Relaxed structures: CrFeRh2

Films of CrFeRh2 with (110) faces were cut to different thicknesses. Each has the bulk's composition, and bare surfaces. Indices refer to the conventional cell of the ordered crystal (Pmmm). On the tetragonal axes of the simpler crystal in which Cr and Fe aren't told apart, (110) is of the type {101}. The in-plane lattice was held at the bulk's, and all atoms relaxed.

The (110) surface of CrFeRh2 (Pmmm), 4.2 Å film, spin-polarized, relaxed in PBEsol (doubtful):
8
Lattice="5.2917 0 0 0 4.4475 0 0 0 15.1215" pbc="T T F"
Cr 0 2.936 6.518
Fe 2.646 2.909 6.514
Rh 1.328 0.758 6.585
Rh 3.964 0.758 6.585
Rh 1.328 3.467 8.536
Rh 3.964 3.467 8.536
Cr 0 1.289 8.603
Fe 2.646 1.316 8.607
